Orthorhombic Ag7Ga from first principles

This crystal was built from Ag7Al (Pmmm) by replacing Al by Ga.

VASP relaxed the cell in r2SCAN, with PBE PAW potentials (Ga_d, Ag), a 450 eV cutoff, Gaussian smearing of 0.1 eV. A copy was also relaxed with PBEsol (VASP) and the machine-learned potential PET-OMAD-S.

Computing times, on virtual CPUs of a shared Intel Xeon server
Method | k-points | One run
r2SCAN (VASP) | 12×6×5 | 3.8 min on 2 CPUs
PBEsol (VASP) | 12×6×5 | 2.6 min on 1 CPU
HSE06 (VASP) | 10×6×4 | 51 min on 16 CPUs
HSE12s (VASP) | 10×6×4 | 63 min on 16 CPUs
PET-OMAD-S | n/a | under 1 s on 1 CPU
One run is the wall time to compute the 8-atom cell from scratch, at fixed geometry with those k-points, plus any analysis of its bands, orbitals and charges, which differs between methods. HSE06 (VASP) takes its exact exchange from every second k-point along each axis. HSE12s (VASP) takes its exact exchange from every second k-point along each axis.

r2SCAN: This metal's shear constants change too much with the k-mesh or smearing to give. The density of states is a broadened average over interpolated bands, and can be 20% or more from the value at the Fermi level itself.

Property | r2SCAN | PBEsol | PET-OMAD-S
Formation energy (eV/atom) | 0.005 | −0.018 | −0.014
Volume per atom (Å³) | 17.16 | 16.53 | 16.51
Bulk modulus (GPa) | 101 | 114 | 109
Density of states at E_F (states/eV per atom) | 0.27 | 0.27 | n/a
Shear modulus (GPa) | n/a | 24 | 32
Debye temperature from elasticity (K) | n/a | 202 | 231
Highest phonon at Γ (cm⁻¹) | n/a | 185 | 184

It has no band gap in r2SCAN, and the states at the Fermi level are mainly Ag d, Ag p and Ag s. It has none in HSE06 or HSE12s either. The tight-binding model GFN1-xTB disagrees on the volume per atom, giving 18.72 Å³.

At 0 K, PBEsol finds no imaginary vibration at the zone centre.

{"space_group": "Pmmm (No. 47)", "abc_angstrom": [2.914, 5.769, 8.163], "angles": [90, 90, 90], "sites": [["Ga", "1g", 0, 0.5, 0.5], ["Ag", "1a", 0, 0, 0], ["Ag", "1c", 0, 0, 0.5], ["Ag", "1e", 0, 0.5, 0], ["Ag", "4v", 0.5, 0.2519, 0.2532]]}